Computed properties of Sr4Au4Bi3Sb (P-43m)

Sr4Au4Bi3Sb was derived from SrAuBi (F-43m) by replacing 25% of the Bi by Sb in an ordered pattern.

Method
r2SCAN: meta-GGA DFT (our DFT code), gave the structure
PBEsol: plane-wave DFT (our DFT code), relaxed for itself
MACE-MPA-0: machine-learned potential, relaxed for itself

Computing times, on virtual CPUs of a shared Intel Xeon server
Method | k-points | One run
r2SCAN (our DFT code) | 5×5×5 | 3.7 min on 1 CPU
PBEsol (our DFT code) | 5×5×5 | 2 min on 1 CPU
MGGAC (VASP) | 5×5×5 | not given
r2SCAN+SOC (our DFT code) | 5×5×5 | 4.4 min on 2 CPUs
HSE06 (our DFT code) | 5×5×5 | 2.5 min on 8 CPUs
MACE-MPA-0 | n/a | under 1 s on 1 CPU
One run is the wall time to compute the 12-atom cell from scratch, at fixed geometry with those k-points, plus any analysis of its bands, orbitals and charges, which differs between methods.

The density of states is a broadened average over interpolated bands, and can be 20% or more from the value at the Fermi level itself.

Structure
The crystal is cubic (P-43m). Its primitive cell in extended XYZ format, in Å:
12
Lattice="0 7.1044 0 0 0 7.1044 7.1044 0 0" pbc="T T T"
Sr 0 0 0
Sr 3.552 0 3.552
Sr 3.552 3.552 0
Sr 0 3.552 3.552
Au 5.301 5.301 5.301
Au 1.803 5.301 1.803
Au 1.803 1.803 5.301
Au 5.301 1.803 1.803
Sb 3.552 3.552 3.552
Bi 0 3.552 0
Bi 0 0 3.552
Bi 3.552 0 0

Properties
Property | r2SCAN | PBEsol | MACE-MPA-0
Formation energy (eV/atom) | −0.820 | −0.730 | −0.712
Volume per atom (Å³) | 29.88 | 28.86 | 30.64
Bulk modulus (GPa) | n/a | 53 | 44
Density of states within 0.4 eV of E_F (states/eV per atom) | 0.11 | 0.14 | n/a
Shear modulus (GPa) | n/a | 20 | 13
Debye temperature from elasticity (K) | n/a | 163 | 135

It has no band gap in r2SCAN. It has none in HSE06 either. With 6×6×6 k-points in place of 5×5×5, r2SCAN gives a density of states within 0.4 eV of E_F of 0.13 states/eV per atom.

Stability
At 0 K, r2SCAN finds no imaginary vibration at the zone centre.